Orthorhombic TaIrRhNi from first principles

TaIrRhNi was derived from HfIrRhNi (Pmmm) by replacing Hf by Ta.

How was it computed?
We optimised the atoms and lattice with plane-wave r2SCAN in our DFT code, keeping the symmetry. For comparison we relaxed it with PBEsol (our DFT code).

Computing times, on virtual CPUs of a shared AMD EPYC server
Method | k-points | One run
r2SCAN (our DFT code) | 10×10×10 | 65 s on 1 CPU
PBEsol (our DFT code) | 10×10×10 | 43 s on 1 CPU
r2SCAN+rVV10 (VASP) | 10×10×10 | not given
mBEEF (VASP) | 10×10×10 | not given
HSEsol (our DFT code) | 8×8×8 | 50 s on 4 CPUs
HSE06 (our DFT code) | 8×8×8 | 70 s on 4 CPUs
RPA@r2SCAN (VASP) | n/a | not given
One run is the wall time to compute the 4-atom cell from scratch, at fixed geometry with those k-points, plus any analysis of its bands, orbitals and charges, which differs between methods. The RPA's time for a cell covers about twenty starts of its program, on the primitive cell and several k-meshes, which count as one run.

The properties listed below are for a state with no moment on Ni. The plasma energy is the unscreened one, from the bands' slopes on the Fermi surface, which was sampled on a fine grid of its own, and not on the k-mesh. It is not the plasmon's energy, which is shifted by transitions between bands. Among metals that have been measured, Drude fits to optical data mostly come within 10% of such values for simple and noble metals. They are up to about 40% lower for transition metals and their compounds, and lower still for strongly correlated ones. The mean over directions is a root mean square. Spin-orbit coupling can matter with Ir and Ta: in tests on metals with 5d elements, it lowered the plasma energy by 5% typically and 17% at most. The resistivity is only the part that phonons cause in a perfect, ordered crystal, by the Boltzmann equation with harmonic phonons and no thermal expansion. In tests, half of 74 compounds measured 1.1 to 2 times r2SCAN's value, or 1.2 to 2.1 times PBEsol's, in part from their defects. A quarter measured more, carbides often several times as much, and a few about a third less than was computed. Spin-orbit coupling is left out, and can matter with Ir or Ta: in tests with Ta, W, Re, Ir and Pt, leaving it out put the resistivity 4 to 36% low. The mean over directions is the inverse of the mean conductivity, and is near a polycrystal's value.

Where are the atoms?
Orthorhombic, Pmmm (No. 47), with a = 3.695 Å, b = 3.864 Å, c = 3.883 Å
Ni 1g (0, 1/2, 1/2)
Rh 1f (1/2, 1/2, 0)
Ta 1a (0, 0, 0)
Ir 1d (1/2, 0, 1/2)

What is known of its stability?
At 0 K, r2SCAN finds no imaginary vibration in a supercell of 144 atoms. The RPA's numerical error is about 5 meV per atom in a crystal with a clear gap and 15 in one without, or at times three times that, so it doesn't resolve smaller differences. Its formation energies count from magnetic elements whose own energies can be 0.1 to 0.2 eV per atom off. In RPA@r2SCAN (VASP), at the r2SCAN geometry, this crystal's formation energy from the elements is −0.547 eV/atom.

What does the calculation predict?
Property | Method and value
Formation energy (eV/atom) | r2SCAN gives −0.563, PBEsol gives −0.545
Volume per atom (Å³) | r2SCAN gives 13.86, PBEsol gives 13.70
Resistivity from phonons at 300 K (mean over directions), in μΩ cm | r2SCAN gives 21.0, PBEsol gives 19.5
Drude plasma energy (mean over directions), in eV | r2SCAN gives 4.39, PBEsol gives 4.39

It has no band gap in r2SCAN, and the states at the Fermi level are mainly Ni d, Rh d and Ir d. It has none in HSEsol or HSE06 either.